Zn4S2SeTe (P4mm)

Zn4S2SeTe was built from Pb4S2SeTe (P4mm; itself made from PbS by substitution) by replacing Pb by Zn.

We optimised the atoms and lattice with plane-wave r2SCAN in our DFT code, keeping the symmetry. For comparison we relaxed it with PBEsol (VASP), the machine-learned potential PET-MAD-S 1.6 and SCAN (VASP).

Computing times, on virtual CPUs of a shared AMD EPYC server
Method | k-points | One run
r2SCAN (our DFT code) | 10×10×4 | 1.7 min on 1 CPU
r2SCAN (VASP) | 10×10×4 | not given
PBEsol (VASP) | 10×10×4 | not given
SCAN (VASP) | 10×10×4 | not given
SCAN+rVV10 (VASP) | 10×10×4 | not given
HSE06 (our DFT code) | 10×10×4 | 1.9 min on 8 CPUs
PET-MAD-S 1.6 | n/a | under 1 s on 1 CPU
One run is the wall time to compute the 8-atom cell from scratch, at fixed geometry with those k-points, plus any analysis of its bands, orbitals and charges, which differs between methods.

A machine-learned potential finds that this structure, once disturbed, distorts and gains at least 255 meV per atom. The formation energy's elemental references include the S8 molecule. The density of states is a broadened average over interpolated bands, and can be 20% or more from the value at the Fermi level itself.

The crystal is tetragonal (P4mm). Its primitive cell in extended XYZ format, in Å:
8
Lattice="3.596 0 0 0 0 -3.596 0 12.355 0" pbc="T T T"
S 1.798 6.308 -1.798
S 0 3.455 0
Se 1.798 0.497 -1.798
Te 0 9.57 0
Zn 0 12.265 0
Zn 1.798 8.61 -1.798
Zn 0 5.763 0
Zn 1.798 2.952 -1.798

Method | Formation energy (eV/atom) | Volume per atom (Å³) | Density of states at E_F (states/eV per atom)
r2SCAN | −0.529 | 19.97 | 0.10
PBEsol | −0.401 | 19.43 | 0.12
PET-MAD-S 1.6 | −0.573 | 19.94 | n/a
SCAN | −0.468 | 19.76 | 0.11

It has no band gap in r2SCAN, and the states at the Fermi level are mainly Te p and Zn s. It has none in HSE06 either.

At 0 K, PET-MAD-S 1.6 finds it unstable, with imaginary vibration at the zone centre (down to 33i cm⁻¹).